Relaxed structures from a DFT study of B on Li's site in LiTaO3 (R3c)

They can include metastable forms and reference structures, such as a clean host or a free molecule. Learned potentials proposed many of the starting structures, and made any amorphous part.

A periodic cell (16 Li, 48 O and 16 Ta atoms), relaxed in r2SCAN:
80
Lattice="5.1374 -8.8982 0 -5.1374 -8.8982 0 -5.1374 -2.9661 -9.201" pbc="T T T"
Li -2.567 -16.314 -9.163
Li -5.136 -11.865 -9.163
Li 0.002 -11.865 -9.163
Li -2.567 -7.416 -9.163
Ta -5.14 -14.833 -8.481
Ta -7.709 -10.384 -8.481
Ta -2.571 -10.384 -8.481
Ta -5.14 -5.935 -8.481
O -4.215 -19.484 -7.519
O -4.136 -16.153 -7.516
O -6.784 -15.035 -7.519
O -1.647 -15.035 -7.519
O -4.491 -13.298 -7.523
O -6.705 -11.703 -7.516
O -1.568 -11.704 -7.516
O -4.215 -10.586 -7.519
O -7.06 -8.849 -7.523
O -1.923 -8.849 -7.523
O -4.136 -7.254 -7.516
O -4.492 -4.4 -7.523
Li -2.57 -13.348 -6.862
Li -5.138 -8.899 -6.862
Li -0.001 -8.899 -6.862
Li -2.57 -4.45 -6.862
Ta -2.569 -16.317 -6.181
Ta -5.138 -11.868 -6.181
Ta -0.001 -11.868 -6.181
Ta -2.569 -7.419 -6.181
O -3.57 -17.638 -5.218
O -3.212 -14.781 -5.223
O -6.138 -13.189 -5.218
O -1.001 -13.189 -5.218
O -3.491 -12.069 -5.217
O -5.78 -10.332 -5.223
O -0.643 -10.332 -5.223
O -3.57 -8.74 -5.219
O -6.06 -7.62 -5.217
O -0.923 -7.62 -5.217
O -3.212 -5.883 -5.223
O -3.491 -3.17 -5.217
Li 0.002 -14.831 -4.562
Li -2.567 -10.382 -4.562
Li 2.57 -10.382 -4.562
Li 0.002 -5.933 -4.562
Ta -2.571 -13.35 -3.88
Ta -5.14 -8.901 -3.88
Ta -0.002 -8.901 -3.88
Ta -2.571 -4.452 -3.88
O -1.647 -18.001 -2.919
O -1.568 -14.67 -2.916
O -4.215 -13.552 -2.919
O 0.922 -13.552 -2.919
O -1.923 -11.815 -2.923
O -4.136 -10.221 -2.916
O 1.001 -10.221 -2.916
O -1.647 -9.103 -2.919
O -4.491 -7.366 -2.923
O 0.646 -7.366 -2.923
O -1.568 -5.771 -2.916
O -1.923 -2.917 -2.923
Li -0.001 -11.865 -2.262
Li -2.569 -7.416 -2.262
Li 2.568 -7.416 -2.262
Li -0.001 -2.967 -2.262
Ta -0.001 -14.834 -1.581
Ta -2.569 -10.385 -1.581
Ta 2.568 -10.385 -1.58
Ta 0 -5.936 -1.581
O -1.001 -16.155 -0.618
O -0.643 -13.298 -0.622
O -3.569 -11.706 -0.618
O 1.568 -11.706 -0.618
O -0.923 -10.586 -0.616
O -3.212 -8.849 -0.622
O 1.926 -8.849 -0.622
O -1.001 -7.257 -0.618
O -3.491 -6.136 -0.616
O 1.646 -6.136 -0.616
O -0.643 -4.4 -0.622
O -0.923 -1.687 -0.616

A periodic cell (1 B, 15 Li, 48 O and 16 Ta atoms, charge +2), relaxed in r2SCAN:
80
Lattice="5.1374 -8.8982 0 -5.1374 -8.8982 0 -5.1374 -2.9661 -9.201" pbc="T T T"
Li -5.166 -11.861 -9.199
Li -7.682 -7.388 -9.195
Li -2.549 -7.447 -9.194
Ta -5.139 -14.829 -8.486
Ta -2.58 -10.436 -8.426
Ta -7.747 -10.349 -8.428
Ta -5.084 -5.917 -8.429
O -1.645 -15.005 -7.556
O -6.729 -11.719 -7.552
O -1.89 -8.863 -7.563
O -4.125 -16.138 -7.525
O -6.777 -15.048 -7.528
O -4.503 -13.293 -7.534
O -4.201 -10.592 -7.509
O -7.073 -8.857 -7.511
O -4.131 -7.241 -7.51
O -4.188 -19.451 -7.385
O -1.609 -11.699 -7.384
O -4.474 -4.437 -7.39
Li -2.583 -13.357 -6.862
Li -5.136 -8.898 -6.86
Li 0.004 -8.882 -6.857
Li -2.553 -4.461 -6.864
Ta -2.58 -16.298 -6.187
Ta -5.144 -11.888 -6.188
Ta -2.542 -7.417 -6.187
Ta 0.002 -11.865 -6.14
O -5.79 -10.326 -5.275
O -3.563 -8.75 -5.269
O -6.046 -7.607 -5.268
O -3.583 -17.586 -5.188
O -3.21 -14.774 -5.204
O -6.144 -13.193 -5.204
O -3.527 -12.105 -5.184
O -0.914 -7.623 -5.199
O -3.158 -5.895 -5.193
O -0.987 -13.19 -5.124
O -0.652 -10.339 -5.129
O -3.497 -3.155 -5.118
Li -2.567 -19.232 -4.63
Li -2.606 -10.408 -4.632
Li -5.089 -5.954 -4.632
Li 0.005 -5.934 -4.526
Ta -5.137 -8.899 -3.95
Ta -2.57 -13.403 -3.874
Ta -0.043 -8.875 -3.873
Ta -2.521 -4.423 -3.878
O -1.651 -17.993 -2.983
O -4.135 -10.227 -2.978
O -4.481 -7.365 -2.98
O -4.197 -13.588 -2.882
O 0.946 -13.587 -2.871
O -1.961 -11.819 -2.87
O 1.021 -10.184 -2.867
O 0.604 -7.359 -2.888
O -1.544 -5.735 -2.878
O -1.588 -14.714 -2.835
O -1.671 -9.063 -2.835
O -1.872 -2.911 -2.844
Li -2.548 -7.335 -2.353
Li -5.077 -11.919 -2.342
Li 0.001 -11.866 -2.299
Li 2.493 -7.441 -2.343
Ta 0.065 -14.818 -1.648
Ta -2.586 -10.446 -1.649
Ta 2.53 -10.337 -1.647
Ta 0.002 -5.933 -1.53
O -0.689 -16.564 -0.608
O -0.611 -13.353 -0.617
O -3.594 -11.694 -0.611
O 1.611 -11.648 -0.607
O -0.987 -10.58 -0.608
B -5.135 -8.897 -0.585
O -3.723 -8.916 -0.605
O 1.954 -8.826 -0.621
O -1.067 -7.266 -0.612
O -3.489 -6.165 -0.608
O 1.69 -6.186 -0.608
O -0.621 -4.333 -0.622
O -0.724 -1.215 -0.609

A periodic cell (1 B, 15 Li, 48 O and 16 Ta atoms), relaxed in r2SCAN:
80
Lattice="5.1374 -8.8982 0 -5.1374 -8.8982 0 -5.1374 -2.9661 -9.201" pbc="T T T"
Ta -5.14 -14.829 -8.478
Ta -7.771 -10.433 -8.517
Ta -2.5 -10.421 -8.511
Ta -5.147 -5.848 -8.514
O -4.287 -19.639 -7.629
O -6.795 -14.995 -7.551
O -4.451 -13.307 -7.554
O -1.402 -11.691 -7.614
O -1.916 -8.839 -7.551
O -4.582 -4.269 -7.616
O -4.163 -16.177 -7.548
O -1.66 -15.034 -7.541
O -6.695 -11.713 -7.543
O -4.152 -10.63 -7.538
O -7.13 -8.883 -7.539
O -4.129 -7.18 -7.539
B 0.003 -11.861 -7.177
Li -5.139 -8.901 -6.939
Li -2.414 -13.279 -6.838
Li -0.015 -9.064 -6.843
Li -2.701 -4.36 -6.849
Ta -2.581 -16.322 -6.242
Ta -5.125 -11.878 -6.235
Ta -2.569 -7.406 -6.24
O -3.606 -17.633 -5.261
O -5.737 -10.334 -5.268
O -3.584 -8.702 -5.261
O -6.085 -7.651 -5.258
O -3.189 -5.859 -5.264
O -3.268 -14.823 -5.215
O -1.067 -13.39 -5.197
O -6.08 -13.218 -5.22
O -3.486 -12.1 -5.249
O -0.797 -10.184 -5.188
O -0.927 -7.553 -5.215
O -3.276 -3.11 -5.194
Ta 0.001 -11.869 -4.851
Li -5.139 -14.828 -4.603
Li -2.672 -10.35 -4.631
Li -7.626 -10.304 -4.638
Li -5.112 -6.03 -4.635
Ta -2.656 -13.424 -3.905
Ta -5.139 -8.896 -3.92
Ta -0.02 -8.781 -3.907
Ta -2.466 -4.488 -3.908
O 0.847 -13.419 -3.14
O -1.781 -11.818 -3.124
O 0.935 -10.342 -3.125
O -1.667 -18.032 -2.994
O -4.094 -10.22 -2.995
O -4.505 -7.324 -3.002
O -1.627 -14.677 -2.896
O -4.259 -13.532 -2.89
O -1.62 -9.045 -2.898
O 0.686 -7.347 -2.889
O -1.563 -5.812 -2.892
O -1.881 -2.966 -2.902
Li -2.587 -7.423 -2.246
Li 2.589 -7.432 -2.243
Li 0.003 -2.939 -2.247
Li 0.003 -11.865 -2.026
Ta -0.028 -14.834 -1.629
Ta -2.548 -10.365 -1.639
Ta 2.577 -10.414 -1.637
Ta -0.001 -5.931 -1.513
O -1.042 -16.07 -0.693
O -0.623 -13.271 -0.679
O -3.571 -11.688 -0.672
O 1.535 -11.708 -0.678
O -0.902 -10.616 -0.676
O -3.111 -8.858 -0.698
O 1.939 -8.858 -0.679
O -3.498 -6.14 -0.678
O -0.976 -1.772 -0.693
O -0.999 -7.258 -0.591
O 1.646 -6.134 -0.589
O -0.649 -4.412 -0.582
Li -2.572 -13.343 -0.008
Li 0.01 -8.9 -0.009
Li -2.57 -4.456 -0.008

A periodic cell (1 B, 15 Li, 48 O and 16 Ta atoms, charge +2), relaxed in r2SCAN:
80
Lattice="5.1374 -8.8982 0 -5.1374 -8.8982 0 -5.1374 -2.9661 -9.201" pbc="T T T"
Li -5.073 -11.928 -9.179
Li -2.532 -7.454 -9.145
Ta -7.462 -10.262 -8.575
Ta -5.227 -6.078 -8.612
Ta -5.137 -14.829 -8.489
B -9.229 -12.085 -8.475
Ta -2.534 -10.419 -8.464
O -4.462 -4.295 -7.755
O -4.186 -19.792 -7.741
O -4.092 -16.154 -7.542
O -6.769 -15.045 -7.511
O -1.623 -15.018 -7.487
O -4.494 -13.294 -7.529
O -6.699 -11.683 -7.52
O -4.214 -10.579 -7.518
O -1.927 -8.851 -7.519
O -6.999 -8.841 -7.488
O -4.137 -7.22 -7.529
O -1.6 -11.717 -7.42
Li -2.596 -13.36 -6.956
Li -7.55 -13.355 -6.785
Li -5.064 -8.894 -6.797
Li -0.046 -8.769 -6.833
Ta -2.581 -16.302 -6.151
Ta -5.117 -11.85 -6.187
Ta -2.585 -7.411 -6.194
Ta -0.104 -11.878 -6.073
O -3.608 -17.658 -5.266
O -3.529 -3.184 -5.268
O -3.26 -14.79 -5.191
O -0.986 -13.273 -5.204
O -6.147 -13.173 -5.243
O -3.477 -12.082 -5.194
O -5.765 -10.331 -5.209
O -0.679 -10.34 -5.204
O -3.601 -8.717 -5.231
O -6.085 -7.616 -5.189
O -0.939 -7.648 -5.214
O -3.215 -5.869 -5.244
Li -0.083 -5.936 -4.688
Li -2.646 -10.351 -4.643
Li -2.571 -1.503 -4.588
Li -5.099 -5.978 -4.53
Ta -2.592 -13.401 -3.898
Ta -5.154 -8.896 -3.866
Ta -0.014 -8.894 -3.854
Ta -2.58 -4.449 -3.889
O -1.543 -5.77 -2.954
O -1.95 -2.899 -2.974
O -1.66 -17.998 -2.918
O -1.575 -14.673 -2.903
O 0.938 -13.574 -2.909
O -4.219 -13.519 -2.882
O -1.884 -11.859 -2.918
O -4.104 -10.208 -2.923
O 0.982 -10.224 -2.931
O -1.652 -9.093 -2.865
O -4.488 -7.357 -2.925
O 0.684 -7.368 -2.929
Li -2.573 -7.366 -2.465
Li -5.187 -11.785 -2.392
Li 0.074 -11.908 -2.243
Li 2.61 -7.437 -2.221
Ta -2.536 -10.53 -1.662
Ta 0.07 -5.942 -1.662
Ta -0.012 -14.865 -1.562
Ta 2.569 -10.374 -1.595
O -3.584 -11.773 -0.663
O -0.971 -7.345 -0.69
O -0.945 -1.819 -0.686
O -1.055 -16.11 -0.617
O -0.612 -13.305 -0.62
O 1.533 -11.691 -0.646
O -0.953 -10.586 -0.602
O 1.945 -8.855 -0.608
O -3.468 -6.204 -0.595
O 1.61 -6.145 -0.599
O -0.727 -4.506 -0.589
O -3.342 -9.034 -0.42
Li 2.451 -13.311 -0.052

A periodic cell (1 B, 37 Li, 114 O and 38 Ta atoms, charge +2), relaxed in r2SCAN:
190
Lattice="7.706 10.3812 4.6005 12.8434 -1.483 -4.6005 -5.1374 11.8642 -4.6005" pbc="T T T"
O 8.382 8.908 -7.435
O 6.093 10.532 -7.435
O 8.644 11.703 -7.434
Li 5.124 8.895 -6.842
Li 10.283 8.886 -6.842
Li 7.711 13.359 -6.841
Ta 10.291 5.91 -6.151
Ta 2.543 10.377 -6.15
Ta 7.707 10.38 -6.178
Ta 10.286 14.853 -6.15
O 12.208 2.907 -5.194
O 9.267 4.594 -5.225
O 6.789 5.714 -5.23
O 11.934 5.686 -5.223
O 9.649 7.44 -5.204
O 4.499 7.472 -5.245
O 1.528 9.067 -5.222
O 6.702 9.064 -5.191
O 11.83 9.057 -5.244
O -1.016 10.22 -5.194
O 4.189 10.169 -5.204
O 9.35 10.17 -5.192
O 1.914 11.923 -5.226
O 7.068 11.91 -5.192
O 12.207 11.919 -5.23
O 4.124 13.509 -5.229
O 9.282 13.533 -5.204
O 6.792 14.613 -5.245
O 11.938 14.626 -5.226
O 9.659 16.389 -5.223
O 11.929 18.016 -5.193
Li 10.278 2.932 -4.581
Li 2.567 7.433 -4.566
Li 7.715 7.413 -4.574
Li 12.828 7.402 -4.566
Li -0.029 11.876 -4.581
Li 5.133 11.856 -4.573
Li 10.272 11.87 -4.574
Li 7.724 16.304 -4.566
Li 12.871 16.331 -4.581
Ta 7.696 4.432 -3.873
Ta 12.864 4.427 -3.868
Ta -0.028 8.89 -3.868
Ta 5.142 8.89 -3.878
Ta 10.279 8.905 -3.879
Ta 7.697 13.346 -3.878
Ta 12.863 13.345 -3.873
Ta 2.56 13.363 -3.873
Ta 10.282 17.823 -3.868
Ta 10.251 -0.065 -3.846
Ta -2.612 13.398 -3.846
Ta 15.479 17.807 -3.846
O 10.944 1.5 -2.96
O -1.603 12.018 -2.959
O 13.778 17.625 -2.96
O 8.637 -0.195 -2.917
O 5.766 1.518 -2.902
O 3.579 3.136 -2.936
O 8.713 3.106 -2.931
O 13.876 3.111 -2.924
O 6.054 4.216 -2.91
O 11.201 4.219 -2.938
O 3.207 5.976 -2.916
O 8.349 5.964 -2.922
O 13.485 5.957 -2.915
O 0.986 7.588 -2.914
O 6.133 7.556 -2.921
O 11.301 7.575 -2.922
O -1.674 8.673 -2.924
O 3.479 8.671 -2.922
O 8.635 8.674 -2.925
O 13.771 8.687 -2.915
O 0.623 10.435 -2.938
O 5.764 10.43 -2.926
O 10.939 10.43 -2.922
O 16.044 10.428 -2.936
O 3.559 12.032 -2.922
O 8.72 12.038 -2.925
O 13.871 12.032 -2.91
O 0.903 13.147 -2.931
O 11.21 13.147 -2.922
O 16.351 13.131 -2.902
O 6.047 13.156 -2.921
O -1.918 14.863 -2.918
O 3.193 14.894 -2.911
O 8.339 14.896 -2.922
O 13.503 14.89 -2.932
O 1.002 16.492 -2.902
O 6.141 16.479 -2.915
O 11.294 16.488 -2.937
O 16.4 16.474 -2.917
O 3.497 17.577 -2.936
O 8.647 17.597 -2.914
O 10.917 19.359 -2.925
Li 0.009 5.945 -2.269
Li 5.143 5.914 -2.26
Li 10.285 5.925 -2.309
Li 15.394 5.932 -2.27
Li 2.559 10.373 -2.308
Li 7.706 10.38 -2.329
Li 12.855 10.392 -2.26
Li 5.12 14.832 -2.26
Li 10.274 14.84 -2.309
Li 7.713 19.262 -2.269
Li 7.687 1.492 -2.247
Li 0.019 14.839 -2.247
Li 15.412 14.807 -2.247
Ta 0.062 2.987 -1.667
Ta 17.931 7.456 -1.667
Ta 5.127 20.696 -1.667
Ta 5.106 2.946 -1.564
Ta 10.287 2.929 -1.612
Ta 2.573 7.412 -1.578
Ta 7.706 7.397 -1.598
Ta 12.844 7.418 -1.578
Ta 15.444 11.845 -1.564
Ta -0.036 11.871 -1.612
Ta 5.124 11.872 -1.598
Ta 10.29 11.87 -1.598
Ta 2.57 16.348 -1.564
Ta 7.703 16.31 -1.578
Ta 12.869 16.34 -1.612
O 4.045 1.596 -0.664
O 7.055 8.945 -0.666
O 9.277 10.534 -0.665
O 17.145 11.602 -0.664
O 6.789 11.664 -0.667
O 1.93 17.944 -0.664
O 1.662 2.739 -0.635
O 6.756 2.752 -0.613
O 4.494 4.486 -0.597
O 9.641 4.477 -0.631
O 1.549 6.074 -0.642
O 6.697 6.093 -0.611
O 11.852 6.092 -0.606
O 4.209 7.216 -0.597
O 9.354 7.19 -0.629
O 14.515 7.201 -0.643
O 1.92 8.935 -0.606
O 12.197 8.934 -0.597
O 17.347 8.968 -0.636
O 4.121 10.549 -0.628
O 14.418 10.545 -0.596
O 1.627 11.658 -0.631
O 11.925 11.65 -0.612
O 4.498 13.399 -0.612
O 9.646 13.403 -0.629
O 14.789 13.372 -0.612
O 1.575 15.018 -0.612
O 6.716 14.992 -0.596
O 11.853 15.008 -0.63
O 4.209 16.11 -0.597
O 9.348 16.115 -0.607
O 7.056 17.867 -0.643
O 4.111 19.437 -0.635
Li 7.69 4.438 0.033
Li 2.573 4.467 0.035
Li 5.145 8.924 -0.035
Li 10.247 8.888 -0.036
Li 15.394 8.89 0.034
Li 7.728 13.325 -0.036
Li 12.86 13.336 0.033
Li 2.569 13.364 0.033
Li 5.153 17.782 0.035
Ta 7.706 10.38 0.637
Ta 5.145 5.94 0.731
Ta 10.261 5.876 0.669
Ta 2.529 10.419 0.669
Ta 12.832 10.382 0.731
Ta 5.142 14.818 0.731
Ta 10.329 14.845 0.669
O 8.695 9.042 1.607
O 6.053 10.194 1.607
O 8.371 11.907 1.606
O 3.499 5.734 1.688
O 5.818 7.477 1.717
O 10.884 7.462 1.701
O 3.59 9.088 1.702
O 13.835 9.061 1.688
O 11.165 10.198 1.718
O 6.135 13.467 1.719
O 8.645 14.591 1.702
O 5.785 16.348 1.687
Li 7.741 7.376 2.241
Li 5.087 11.85 2.241
Li 10.29 11.912 2.236
O 6.979 9.166 3.959
B 7.707 10.381 3.975
O 9.122 10.358 3.96
O 7.019 11.618 3.959

A periodic cell (38 Li, 114 O and 38 Ta atoms), relaxed in r2SCAN:
190
Lattice="7.706 10.3812 4.6005 12.8434 -1.483 -4.6005 -5.1374 11.8642 -4.6005" pbc="T T T"
Li 7.707 10.38 -9.164
O 8.35 8.948 -7.519
O 6.14 10.54 -7.519
O 8.624 11.658 -7.521
Li 5.136 8.896 -6.864
Li 10.274 8.896 -6.864
Li 7.705 13.346 -6.864
Ta 10.275 5.932 -6.176
Ta 2.569 10.381 -6.176
Ta 7.706 10.381 -6.175
Ta 10.275 14.83 -6.176
O 12.201 3.015 -5.22
O 9.272 4.609 -5.219
O 6.787 5.724 -5.222
O 11.925 5.724 -5.222
O 4.494 7.464 -5.22
O 9.632 7.464 -5.22
O 1.566 9.059 -5.219
O 6.704 9.058 -5.218
O 11.841 9.059 -5.219
O -0.919 10.174 -5.222
O 4.218 10.174 -5.222
O 9.356 10.173 -5.221
O 1.926 11.914 -5.22
O 7.064 11.914 -5.219
O 12.2 11.914 -5.22
O 4.135 13.507 -5.219
O 9.273 13.508 -5.218
O 6.787 14.623 -5.221
O 11.925 14.623 -5.222
O 9.633 16.363 -5.22
O 11.842 17.957 -5.219
Li 10.275 2.964 -4.564
Li 2.569 7.413 -4.564
Li 7.707 7.413 -4.564
Li 12.844 7.414 -4.564
Li 0 11.864 -4.564
Li 5.138 11.862 -4.564
Li 10.275 11.863 -4.564
Li 7.707 16.312 -4.565
Li 12.845 16.312 -4.565
Ta 10.274 -0.001 -3.875
Ta 7.705 4.448 -3.876
Ta 12.843 4.449 -3.875
Ta -0.001 8.898 -3.876
Ta 5.136 8.898 -3.876
Ta 10.274 8.898 -3.875
Ta -2.57 13.347 -3.875
Ta 2.568 13.347 -3.876
Ta 7.705 13.347 -3.875
Ta 12.843 13.347 -3.876
Ta 10.274 17.796 -3.876
Ta 15.412 17.796 -3.875
O 8.625 -0.207 -2.92
O 5.78 1.532 -2.919
O 10.918 1.532 -2.92
O 3.571 3.126 -2.92
O 8.708 3.125 -2.919
O 13.846 3.126 -2.918
O 6.056 4.242 -2.922
O 11.194 4.242 -2.921
O 3.212 5.981 -2.92
O 8.349 5.981 -2.92
O 13.487 5.981 -2.92
O 1.002 7.574 -2.919
O 6.14 7.575 -2.919
O 11.278 7.574 -2.919
O -1.649 8.691 -2.921
O 3.487 8.691 -2.921
O 8.625 8.691 -2.921
O 13.763 8.691 -2.922
O 0.643 10.431 -2.92
O 5.781 10.43 -2.92
O 10.917 10.43 -2.919
O 16.055 10.43 -2.92
O -1.566 12.024 -2.919
O 3.572 12.024 -2.92
O 8.708 12.024 -2.919
O 13.846 12.023 -2.92
O 0.919 13.141 -2.921
O 6.057 13.14 -2.921
O 11.194 13.14 -2.922
O 16.331 13.14 -2.921
O -1.926 14.88 -2.919
O 3.212 14.88 -2.92
O 8.349 14.88 -2.92
O 13.487 14.879 -2.92
O 1.003 16.473 -2.919
O 6.14 16.473 -2.92
O 11.278 16.473 -2.92
O 16.415 16.473 -2.919
O 3.488 17.589 -2.922
O 8.625 17.59 -2.922
O 13.763 17.59 -2.921
O 10.917 19.329 -2.919
Li 7.705 1.481 -2.264
Li -0.001 5.93 -2.264
Li 5.136 5.93 -2.264
Li 10.274 5.93 -2.265
Li 15.412 5.93 -2.264
Li 2.568 10.379 -2.265
Li 7.705 10.379 -2.264
Li 12.842 10.379 -2.264
Li -0.001 14.829 -2.264
Li 5.137 14.828 -2.264
Li 10.274 14.829 -2.265
Li 15.411 14.828 -2.264
Li 7.705 19.278 -2.264
Ta 0 2.966 -1.575
Ta 5.137 2.966 -1.576
Ta 10.275 2.966 -1.576
Ta 2.569 7.414 -1.576
Ta 7.706 7.414 -1.576
Ta 12.844 7.415 -1.576
Ta 17.982 7.415 -1.575
Ta 0 11.864 -1.576
Ta 5.137 11.864 -1.576
Ta 10.275 11.864 -1.576
Ta 15.412 11.863 -1.576
Ta 2.569 16.313 -1.576
Ta 7.706 16.314 -1.576
Ta 12.844 16.313 -1.576
Ta 5.138 20.763 -1.575
O 1.926 0.05 -0.619
O 4.134 1.644 -0.618
O 1.649 2.759 -0.62
O 6.786 2.758 -0.621
O 4.495 4.499 -0.619
O 9.632 4.498 -0.62
O 1.567 6.092 -0.618
O 6.704 6.092 -0.619
O 11.841 6.093 -0.619
O 4.219 7.208 -0.621
O 9.356 7.207 -0.622
O 14.494 7.208 -0.622
O 1.927 8.947 -0.62
O 7.064 8.947 -0.619
O 12.201 8.948 -0.62
O 17.338 8.947 -0.619
O 4.135 10.541 -0.619
O 9.272 10.542 -0.618
O 14.409 10.541 -0.618
O 19.547 10.541 -0.618
O 1.65 11.657 -0.622
O 6.787 11.656 -0.621
O 11.925 11.657 -0.621
O 17.061 11.655 -0.621
O 4.495 13.397 -0.62
O 9.632 13.397 -0.62
O 14.769 13.396 -0.62
O 1.567 14.991 -0.618
O 6.704 14.991 -0.619
O 11.841 14.99 -0.619
O 4.219 16.106 -0.621
O 9.355 16.106 -0.622
O 1.928 17.846 -0.619
O 7.063 17.846 -0.62
O 4.136 19.44 -0.618
O 1.651 20.555 -0.621
Li 2.569 4.448 0.037
Li 7.706 4.447 0.036
Li 5.138 8.897 0.036
Li 10.275 8.897 0.036
Li 15.413 8.897 0.036
Li 2.569 13.346 0.036
Li 7.706 13.345 0.036
Li 12.844 13.346 0.036
Li 5.138 17.795 0.036
Ta 5.137 5.932 0.725
Ta 10.274 5.932 0.724
Ta 2.568 10.381 0.724
Ta 7.705 10.381 0.725
Ta 12.842 10.381 0.725
Ta 5.137 14.83 0.725
Ta 10.273 14.83 0.724
O 3.488 5.725 1.68
O 5.781 7.464 1.681
O 10.917 7.465 1.681
O 3.572 9.058 1.681
O 8.709 9.058 1.682
O 13.846 9.058 1.682
O 6.057 10.174 1.679
O 11.194 10.175 1.679
O 8.349 11.914 1.681
O 6.14 13.506 1.682
O 8.625 14.623 1.679
O 5.78 16.362 1.681
Li 7.706 7.413 2.337
Li 5.136 11.862 2.337
Li 10.273 11.863 2.337

A periodic cell (1 B, 37 Li, 114 O and 38 Ta atoms), relaxed in r2SCAN:
190
Lattice="7.706 10.3812 4.6005 12.8434 -1.483 -4.6005 -5.1374 11.8642 -4.6005" pbc="T T T"
O 8.267 9.084 -7.6
O 6.304 10.548 -7.6
O 8.553 11.516 -7.6
B 7.709 10.383 -7.173
Li 5.276 8.962 -6.818
Li 10.154 8.98 -6.822
Li 7.696 13.202 -6.82
Ta 10.278 5.959 -6.187
Ta 2.592 10.367 -6.187
Ta 10.252 14.82 -6.186
O 12.199 3.041 -5.244
O 9.269 4.634 -5.233
O 6.771 5.715 -5.232
O 11.924 5.734 -5.224
O 4.44 7.428 -5.183
O 9.651 7.5 -5.226
O 6.658 8.844 -5.156
O 11.902 9.03 -5.181
O 1.574 9.056 -5.223
O 4.239 10.143 -5.224
O -0.897 10.165 -5.244
O 9.566 10.245 -5.156
O 1.949 11.906 -5.235
O 12.219 11.906 -5.232
O 6.899 12.06 -5.156
O 4.133 13.528 -5.231
O 9.234 13.507 -5.225
O 11.906 14.608 -5.234
O 6.782 14.691 -5.183
O 9.626 16.359 -5.224
O 11.821 17.943 -5.243
Ta 7.708 10.383 -4.836
Li 10.277 2.965 -4.581
Li 7.752 7.309 -4.595
Li 2.518 7.401 -4.555
Li 12.884 7.377 -4.556
Li 0.001 11.865 -4.581
Li 5.024 11.881 -4.595
Li 10.347 11.958 -4.596
Li 12.846 16.314 -4.581
Li 7.721 16.367 -4.555
Ta 10.353 -0.025 -3.886
Ta 7.699 4.44 -3.89
Ta 12.835 4.436 -3.877
Ta 5.059 8.826 -3.855
Ta -0.007 8.914 -3.876
Ta 10.379 8.868 -3.856
Ta -2.628 13.294 -3.887
Ta 12.858 13.346 -3.89
Ta 2.565 13.36 -3.89
Ta 7.683 13.454 -3.855
Ta 10.293 17.797 -3.876
Ta 15.397 17.877 -3.886
O 8.568 8.799 -3.074
O 5.903 10.43 -3.071
O 8.65 11.921 -3.072
O 8.338 6.019 -2.966
O 3.612 12.019 -2.964
O 11.171 13.112 -2.965
O 8.691 -0.246 -2.915
O 5.791 1.529 -2.927
O 10.937 1.539 -2.916
O 3.571 3.122 -2.928
O 8.714 3.136 -2.923
O 13.814 3.111 -2.912
O 6.063 4.246 -2.925
O 11.181 4.255 -2.929
O 3.197 5.975 -2.929
O 13.502 5.97 -2.922
O 11.291 7.52 -2.894
O 0.987 7.571 -2.92
O -1.644 8.731 -2.912
O 3.436 8.71 -2.895
O 13.779 8.682 -2.928
O 0.663 10.439 -2.93
O 16.063 10.432 -2.93
O -1.567 12.007 -2.915
O 13.844 12.027 -2.924
O 0.928 13.135 -2.924
O 16.333 13.151 -2.926
O -1.989 14.846 -2.916
O 3.214 14.876 -2.925
O 8.395 14.919 -2.895
O 13.48 14.879 -2.925
O 0.997 16.469 -2.926
O 6.144 16.493 -2.927
O 11.278 16.455 -2.929
O 16.42 16.549 -2.915
O 3.486 17.596 -2.929
O 8.632 17.608 -2.921
O 13.752 17.602 -2.915
O 10.951 19.308 -2.913
O 6.07 7.556 -2.842
O 10.975 10.378 -2.842
O 6.078 13.215 -2.842
Li 7.733 1.459 -2.287
Li -0.017 5.929 -2.269
Li 10.258 5.918 -2.256
Li 15.425 5.92 -2.268
Li 2.565 10.404 -2.256
Li -0.033 14.821 -2.286
Li 10.298 14.823 -2.256
Li 15.421 14.865 -2.287
Li 7.712 19.297 -2.269
Li 5.109 5.898 -2.246
Li 12.889 10.374 -2.245
Li 5.122 14.874 -2.245
Li 7.708 10.381 -2.017
Ta 5.132 2.946 -1.579
Ta 0.005 2.975 -1.587
Ta 10.282 2.971 -1.593
Ta 2.54 7.393 -1.567
Ta 7.687 7.407 -1.598
Ta 12.879 7.401 -1.567
Ta 17.973 7.414 -1.587
Ta 0.002 11.857 -1.593
Ta 5.142 11.886 -1.597
Ta 10.293 11.852 -1.598
Ta 15.436 11.87 -1.579
Ta 2.555 16.331 -1.579
Ta 12.838 16.317 -1.593
Ta 7.703 16.352 -1.567
Ta 5.144 20.756 -1.587
O 2.041 0.071 -0.688
O 9.36 7.227 -0.666
O 4.148 10.53 -0.665
O 19.472 10.631 -0.687
O 9.615 13.392 -0.666
O 1.611 20.446 -0.688
O 4.144 1.66 -0.598
O 1.636 2.756 -0.614
O 6.791 2.758 -0.623
O 4.503 4.5 -0.639
O 9.628 4.513 -0.641
O 1.564 6.069 -0.611
O 6.729 6.102 -0.615
O 11.855 6.096 -0.614
O 4.203 7.193 -0.632
O 14.516 7.219 -0.612
O 1.922 8.935 -0.615
O 12.223 8.943 -0.632
O 17.35 8.938 -0.615
O 7.085 8.959 -0.642
O 14.406 10.549 -0.638
O 9.252 10.555 -0.641
O 6.787 11.634 -0.642
O 1.664 11.655 -0.641
O 11.904 11.675 -0.616
O 17.044 11.657 -0.599
O 4.491 13.371 -0.616
O 14.77 13.402 -0.623
O 1.563 14.989 -0.622
O 6.698 15.013 -0.631
O 11.832 14.981 -0.64
O 4.215 16.1 -0.639
O 9.346 16.117 -0.615
O 1.936 17.831 -0.599
O 7.044 17.861 -0.612
O 4.139 19.454 -0.613
Li 2.575 4.415 0.038
Li 7.714 4.447 0.036
Li 5.144 8.889 0.024
Li 10.282 8.908 0.025
Li 15.441 8.92 0.038
Li 2.565 13.343 0.036
Li 7.697 13.348 0.025
Li 12.844 13.354 0.035
Li 5.106 17.809 0.038
Ta 5.122 5.928 0.716
Ta 10.271 5.941 0.707
Ta 2.578 10.382 0.708
Ta 12.857 10.372 0.716
Ta 5.141 14.847 0.716
Ta 10.271 14.823 0.707
Ta 7.707 10.382 0.757
O 5.765 7.464 1.64
O 11.206 10.161 1.64
O 6.15 13.524 1.641
O 3.478 5.704 1.668
O 10.927 7.466 1.655
O 8.714 9.048 1.668
O 3.57 9.053 1.656
O 13.874 9.061 1.668
O 6.048 10.177 1.667
O 8.359 11.922 1.667
O 8.623 14.631 1.656
O 5.769 16.385 1.667
Li 7.687 7.419 2.358
Li 10.282 11.847 2.357
Li 5.15 11.878 2.359
